Relaxed structures: Cu10AlIn

Biaxial strain was applied to Cu10AlIn in the (0001) plane. Positive strain is tensile. The atoms and the rest of the lattice relaxed, so that the only stress is the imposed one.

Cu10AlIn (P-62m), relaxed in r2SCAN (VASP):
{"group": "P-62m", "cell": {"a": 4.509, "c": 8.503}, "sites": [["Al", "1b", 0, 0, 0.5], ["Cu", "2c", "1/3", "2/3", 0], ["Cu", "2d", "1/3", "2/3", 0.5], ["Cu", "6i", 0, 0.6569, 0.2577], ["In", "1a", 0, 0, 0]]}

Cu10AlIn (P-62m), relaxed in PBEsol (VASP):
{"group": "P-62m", "cell": {"a": 4.494, "c": 8.462}, "sites": [["Al", "1b", 0, 0, 0.5], ["Cu", "2c", "1/3", "2/3", 0], ["Cu", "2d", "1/3", "2/3", 0.5], ["Cu", "6i", 0, 0.6564, 0.2572], ["In", "1a", 0, 0, 0]]}

Cu10AlIn (P-62m), -2% biaxial strain in the (0001) plane, relaxed in r2SCAN (VASP):
{"group": "P-62m", "cell": {"a": 4.419, "c": 8.61}, "sites": [["Al", "1b", 0, 0, 0.5], ["Cu", "2c", "1/3", "2/3", 0], ["Cu", "2d", "1/3", "2/3", 0.5], ["Cu", "6i", 0, 0.6589, 0.2578], ["In", "1a", 0, 0, 0]]}

Cu10AlIn (P-62m), -2% biaxial strain in the (0001) plane, relaxed in PBEsol (VASP):
{"group": "P-62m", "cell": {"a": 4.404, "c": 8.575}, "sites": [["Al", "1b", 0, 0, 0.5], ["Cu", "2c", "1/3", "2/3", 0], ["Cu", "2d", "1/3", "2/3", 0.5], ["Cu", "6i", 0, 0.6585, 0.2574], ["In", "1a", 0, 0, 0]]}

Cu10AlIn (P-62m), -1% biaxial strain in the (0001) plane, relaxed in r2SCAN (VASP):
{"group": "P-62m", "cell": {"a": 4.464, "c": 8.558}, "sites": [["Al", "1b", 0, 0, 0.5], ["Cu", "2c", "1/3", "2/3", 0], ["Cu", "2d", "1/3", "2/3", 0.5], ["Cu", "6i", 0, 0.6581, 0.2578], ["In", "1a", 0, 0, 0]]}

Cu10AlIn (P-62m), -1% biaxial strain in the (0001) plane, relaxed in PBEsol (VASP):
{"group": "P-62m", "cell": {"a": 4.449, "c": 8.521}, "sites": [["Al", "1b", 0, 0, 0.5], ["Cu", "2c", "1/3", "2/3", 0], ["Cu", "2d", "1/3", "2/3", 0.5], ["Cu", "6i", 0, 0.6576, 0.2574], ["In", "1a", 0, 0, 0]]}

Cu10AlIn (P-62m), +1% biaxial strain in the (0001) plane, relaxed in r2SCAN (VASP):
{"group": "P-62m", "cell": {"a": 4.554, "c": 8.444}, "sites": [["Al", "1b", 0, 0, 0.5], ["Cu", "2c", "1/3", "2/3", 0], ["Cu", "2d", "1/3", "2/3", 0.5], ["Cu", "6i", 0, 0.6556, 0.2575], ["In", "1a", 0, 0, 0]]}

Cu10AlIn (P-62m), +1% biaxial strain in the (0001) plane, relaxed in PBEsol (VASP):
{"group": "P-62m", "cell": {"a": 4.539, "c": 8.4}, "sites": [["Al", "1b", 0, 0, 0.5], ["Cu", "2c", "1/3", "2/3", 0], ["Cu", "2d", "1/3", "2/3", 0.5], ["Cu", "6i", 0, 0.655, 0.257], ["In", "1a", 0, 0, 0]]}

Cu10AlIn (P-62m), +2% biaxial strain in the (0001) plane, relaxed in r2SCAN (VASP):
{"group": "P-62m", "cell": {"a": 4.599, "c": 8.384}, "sites": [["Al", "1b", 0, 0, 0.5], ["Cu", "2c", "1/3", "2/3", 0], ["Cu", "2d", "1/3", "2/3", 0.5], ["Cu", "6i", 0, 0.6543, 0.2573], ["In", "1a", 0, 0, 0]]}

Cu10AlIn (P-62m), +2% biaxial strain in the (0001) plane, relaxed in PBEsol (VASP):
{"group": "P-62m", "cell": {"a": 4.584, "c": 8.341}, "sites": [["Al", "1b", 0, 0, 0.5], ["Cu", "2c", "1/3", "2/3", 0], ["Cu", "2d", "1/3", "2/3", 0.5], ["Cu", "6i", 0, 0.6534, 0.2568], ["In", "1a", 0, 0, 0]]}

Cu10AlIn (P-62m), +2% biaxial strain in the (0001) plane, other dimensions held, relaxed in r2SCAN (VASP):
{"group": "P-62m", "cell": {"a": 4.599, "c": 8.503}, "sites": [["Al", "1b", 0, 0, 0.5], ["Cu", "2c", "1/3", "2/3", 0], ["Cu", "2d", "1/3", "2/3", 0.5], ["Cu", "6i", 0, 0.6555, 0.2577], ["In", "1a", 0, 0, 0]]}

Cu10AlIn (P-62m), +2% biaxial strain in the (0001) plane, other dimensions held, relaxed in PBEsol (VASP):
{"group": "P-62m", "cell": {"a": 4.584, "c": 8.462}, "sites": [["Al", "1b", 0, 0, 0.5], ["Cu", "2c", "1/3", "2/3", 0], ["Cu", "2d", "1/3", "2/3", 0.5], ["Cu", "6i", 0, 0.6543, 0.2571], ["In", "1a", 0, 0, 0]]}
